Trigonal KLiSb2F12 from first principles

This crystal was derived from NaLiSb2F12 (R-3m; itself made from NaSbF6 by substitution) by replacing Na by K.

The geometry is from PBEsol (VASP, 520 eV cutoff) under symmetry constraints. Single-point runs followed with the hybrid HSE06@PBE (GPAW). Values from the machine-learned potential PET-MAD-S 1.6+D3(BJ) follow a separate relaxation.

Computing times, on virtual CPUs of a shared server
Method | k-points | One run
PBEsol (VASP) | 5×5×5 | not given
HSE06@PBE (GPAW) | 3×3×3 | 8.9 min on 6 CPUs
PET-MAD-S 1.6+D3(BJ) | n/a | under 1 s on 1 CPU
One run is the wall time to compute the 16-atom cell from scratch, at fixed geometry with those k-points, plus any analysis of its bands, orbitals and charges, which differs between methods.

A machine-learned potential finds that this structure, once disturbed, distorts and gains at least 5 meV per atom.

Method | Band gap (eV) | Formation energy (eV/atom) | Volume per atom (Å³) | Harmonic-mean electron mass (m_e)
PBEsol | 5.01 | −2.560 | 18.51 | 1.032
HSE06@PBE | 7.49 | n/a | n/a | n/a
PET-MAD-S 1.6+D3(BJ) | n/a | −2.739 | 17.92 | n/a

In PBEsol the gap is direct; the valence edge is mainly F p; the conduction edge is mainly F p and Sb s.

At 0 K, PET-MAD-S 1.6+D3(BJ) finds it unstable, with imaginary vibration at the zone centre (down to 64i cm⁻¹).

data_KLiSb2F12
_symmetry_space_group_name_H-M 'R-3m'
_symmetry_Int_Tables_number 166
_cell_length_a 5.737
_cell_length_b 5.737
_cell_length_c 31.169
_cell_angle_alpha 90
_cell_angle_beta 90
_cell_angle_gamma 120
loop_
_atom_site_label
_atom_site_fract_x
_atom_site_fract_y
_atom_site_fract_z
Li1 0 0 0.5
F1 0.3569 0.1785 0.0602
F2 0.509 0.0179 0.131
K1 0 0 0
Sb1 0 0 0.2371

K has 6 F at 2.58 Å; Li has 6 F at 2.07 Å; Sb has 6 F at 1.90 to 1.91 Å.